Crystal record: GdCoSn2 (Cmmm)

This crystal was modelled from GdCoGa2 (Cmmm) by replacing Ga by Sn.

Method
We optimised the atoms and lattice with plane-wave PBEsol in VASP, keeping the symmetry. We then ran r2SCAN (VASP) on the result. For comparison we relaxed it with the machine-learned potential MACE-MPA-0.

Computing times, on virtual CPUs of a shared Intel Xeon server
Method | k-points | One run
PBEsol (VASP) | 9×9×9 | 23 min on 16 CPUs
r2SCAN (VASP) | 9×9×9 | 1.7 h on 16 CPUs
MACE-MPA-0 | n/a | under 1 s on 1 CPU
One run is the wall time to compute the 8-atom cell from scratch, at fixed geometry with those k-points, plus any analysis of its bands, orbitals and charges, which differs between methods.

A machine-learned potential finds that this structure, once disturbed, distorts and gains at least 8 meV per atom. PBEsol: Without U the 4f levels lie too near the Fermi level. r2SCAN: Without U the 4f levels lie too near the Fermi level. The density of states is a broadened average over interpolated bands, and can be 20% or more from the value at the Fermi level itself. The spins were started parallel, and another order may lie lower.

Structure
Orthorhombic, Cmmm (No. 65), with a = 4.397 Å, b = 18.130 Å, c = 4.319 Å
Co 4j (0, 0.0701, 1/2)
Sn 2a (0, 0, 0), 2c (0, 1/2, 1/2), 4j (0, 0.2030, 1/2)
Gd 4i (0, 0.3589, 0)

Properties
Method | Formation energy (eV/atom) | Spin moment per atom (μB) | Volume per atom (Å³) | Density of states at E_F (states/eV per atom)
PBEsol | −0.503 | 1.75 | 21.52 | 0.63
MACE-MPA-0 | −0.419 | n/a | 22.35 | n/a
r2SCAN | n/a | 1.77 | n/a | 0.51

It has no band gap in PBEsol, and the states at the Fermi level are mainly Co d and Gd f.

Stability
At 0 K, MACE-MPA-0 finds it unstable, with imaginary vibration at the zone centre (down to 33i cm⁻¹).